Magnetic moments of Fe4Nb4Si7 (I4/mmm)

The starting structure is Materials Project mp-1192618.

VASP relaxed the atoms and the lattice in PBE, with PBE PAW potentials (Si, Fe_pv, Nb_pv), a 520 eV cutoff, Gaussian smearing of 0.1 eV and 6×6×6 k-points along the computed cell's own vectors. The spins are collinear and spin–orbit coupling is left out, so no moment has an orbital part. An atom's moment is the part within a sphere round it, so the atoms' moments needn't add up to the cell's. In a test, such moments on V to Ni lay typically 0.2 to 0.4 μB from measured ordered moments. In a test, a search of spin orders like the one below ended with antiparallel spins for three in four known antiferromagnets, and with parallel ones for seven in eight ferromagnets.

Computing times, on virtual CPUs of a shared server
Method | k-points | Work | Runs | Total CPU time
PBE (VASP) | 6×6×6 | 1 cell of 30 atoms, relaxed | 6 | 30 h
A total includes any relaxation, mostly from another method's geometry, and further runs for band edges, spin states, other properties or references, whose cells and meshes can differ.

The PBE formation energy is against the pure elements, each relaxed by the same method, and has no fitted corrections. In a test on known compounds, such values lay typically 0.05 eV per atom from measured enthalpies, and over 0.18 in one case of ten. It doesn't show whether the crystal is stable against other compounds.

Property | Method and value
Net spin moment of the 30-atom cell | PBE gives 1.71 μB
Formation energy | PBE gives −0.613 eV/atom
Volume | PBE gives 13.27 Å³ per atom

In PBE the state given has antiparallel spins that don't cancel, and no gap or one of under 0.1 eV. Its spins started with sizes of 3 μB on Fe. The crystal was first relaxed from a start with parallel spins, and two other patterns of signs were then tried at that geometry. The lower lay 2 meV per atom of Fe below the first state, so it was relaxed in its turn and is the one given. The first had parallel spins, with a net moment of 3.43 μB for this cell. So small a difference leaves the true order open. The relaxation kept the symmetry of the atoms and their starting spins. Any distortions of under 0.02 Å were then averaged out.

The crystal is tetragonal (I4/mmm). Its 30-atom cell in POSCAR format:
Fe4Nb4Si7
1.0
-6.3173 6.3173 2.4931
6.3173 -6.3173 2.4931
6.3173 6.3173 -2.4931
Si Fe Nb
14 8 8
Direct
0.291 0.291 0.582
0.709 0.709 0.418
0.709 0.291 0
0.291 0.709 0
0 0.297 0.297
0 0.703 0.703
0.703 0 0.703
0.297 0 0.297
0.5 0.9059 0.4059
0.5 0.0941 0.5941
0.0941 0.5 0.5941
0.9059 0.5 0.4059
0.7508 0.7508 0
0.2492 0.2492 0
0.3995 0.8995 0.7989
0.1005 0.6005 0.2011
0.1005 0.8995 0.5
0.3995 0.6005 0.5
0.6005 0.3995 0.5
0.8995 0.1005 0.5
0.8995 0.3995 0.7989
0.6005 0.1005 0.2011
0.1349 0.1349 0.2699
0.8651 0.8651 0.7301
0.8651 0.1349 0
0.1349 0.8651 0
0.5 0.692 0.192
0.5 0.308 0.808
0.308 0.5 0.808
0.692 0.5 0.192

Spin moments in μB, in the same order of atoms:
PBE: 0.00 0.00 −0.01 −0.01 0.00 −0.02 0.00 −0.02 0.00 −0.01 0.00 −0.01 0.00 0.00 0.55 0.55 0.48 −0.64 0.48 −0.64 0.55 0.55 0.02 0.02 −0.03 −0.01 0.00 −0.02 0.00 −0.02